Crystal record: PdNiInBi (P4mm)

The starting structure is that of NiSi (Pmmn), with Si replaced by equal parts of In and Bi and half of the Ni replaced by Pd in one ordered arrangement.

r2SCAN: meta-GGA DFT (VASP), gave the structure
HSE06: hybrid DFT (VASP), at the r2SCAN geometry
PBEsol: plane-wave DFT (VASP), relaxed for itself
RPA@r2SCAN: random-phase approximation (VASP), at the r2SCAN geometry

Computing times, on virtual CPUs of a shared Intel Xeon server
Method | k-points | One run
r2SCAN (VASP) | 10×10×7 | not given
r2SCAN (GPAW) | 10×10×7 | 3.1 min on 8 CPUs
PBEsol (VASP) | 10×10×7 | not given
LAK (VASP) | 10×10×7 | not given
rMS-RPBEl (VASP) | 10×10×7 | not given
HSE06 (VASP) | 8×8×6 | not given
M06-SX (VASP) | 8×8×6 | not given
RPA@r2SCAN (VASP) | n/a | not given
PBEsol+DMFT (w2dynamics) | 14×14×10 | not given
One run is the wall time to compute the 4-atom cell from scratch, at fixed geometry with those k-points, plus any analysis of its bands, orbitals and charges, which differs between methods. HSE06 (VASP) takes its exact exchange from every second k-point along each axis. M06-SX (VASP) takes its exact exchange from every second k-point along each axis. The RPA's time for a cell covers about twenty starts of its program, on the primitive cell and several k-meshes, which count as one run. DMFT's k-points and times are for primitive cells, which can have fewer atoms, and one run covers its bands and all the iterations of its loop.

A machine-learned potential finds that this structure, once disturbed, distorts and gains at least 98 meV per atom. The properties listed below are for a state with no moment on Ni. The RPA's numerical error is about 5 meV per atom in a crystal with a clear gap and 15 in one without, or at times three times that, so it doesn't resolve smaller differences. Its formation energies count from magnetic elements whose own energies can be 0.1 to 0.2 eV per atom off. The Fermi velocity is from interpolated bands, which at times puts it 10 to 20% too low. HSE06 tends to make a metal's bands too wide and its moments too large, so a GGA is often nearer to measurement. The density of states is a broadened average over interpolated bands, and can be 20% or more from the value at the Fermi level itself.

Tetragonal, P4mm (No. 99), with a = 3.751 Å, c = 5.471 Å
Ni 1a (0, 0, 0.666)
Pd 1b (1/2, 1/2, 0.342)
In 1b (1/2, 1/2, 0.817)
Bi 1a (0, 0, 0.174)

At 0 K, the machine-learned potential SevenNet-0 finds it unstable against strain.

Method | Formation energy (eV/atom) | Volume per atom (Å³) | Density of states at E_F (states/eV per atom) | Mean Fermi velocity (10⁵ m/s)
r2SCAN | −0.029 | 19.25 | 0.42 | 5.7
HSE06 | n/a | n/a | 0.33 | 7.4
PBEsol | −0.062 | 18.68 | 0.42 | 5.6
RPA@r2SCAN | −0.085 | n/a | n/a | n/a

It has no band gap in r2SCAN. It has none in HSE06 or M06-SX either. Dynamical mean-field theory (PBEsol+DMFT in w2dynamics; U = 8.5 eV and J = 0.93 eV on Ni d; U = 5.1 eV and J = 0.7 eV on Pd d) describes the paramagnet at 600 K. Such results depend on U and J. The paramagnet is a Fermi liquid. It has a mass enhancement of 1.2 and no large unscreened d moment.